Relaxed structures: YLuTa2O8

In YLuTa2O8, every Lu atom was replaced by Sc or La. Each began in the structure of YLuTa2O8, and the atoms and the lattice relaxed within its symmetry.

YScTa2O8 (C2), held on the lattice of YLuTa2O8, relaxed in PBE (VASP):
{"group": "C2", "cell": {"a": 6.984, "b": 10.977, "c": 5.073, "beta": 130.81}, "sites": [["O", "4c", 0.1541, 0.7884, 0.9011], ["O", "4c", 0.1709, 0.2061, 0.4193], ["O", "4c", 0.243, 0.9681, 0.4685], ["O", "4c", 0.2464, 0.0346, 0.9783], ["Sc", "2b", 0, 0.6376, 0.5], ["Ta", "2a", 0, 0.8988, 0], ["Ta", "2b", 0, 0.1007, 0.5], ["Y", "2a", 0, 0.3684, 0]]}
